Relaxed structures: Sr2BiTaO6

In Sr2BiTaO6, every Sr atom was replaced by Ca, Ba or Pb. Each began in the structure of Sr2BiTaO6, and the atoms and the lattice relaxed within its symmetry.

Ba2BiTaO6 (P4/mmm), unstable to distortion according to a learned potential, relaxed in PBE (VASP):
{"group": "P4/mmm", "cell": {"a": 4.331, "c": 8.725}, "sites": [["Ba", "2h", 0.5, 0.5, 0.2535], ["Bi", "1b", 0, 0, 0.5], ["O", "2e", 0, 0.5, 0.5], ["O", "2f", 0, 0.5, 0], ["O", "2g", 0, 0, 0.2218], ["Ta", "1a", 0, 0, 0]]}
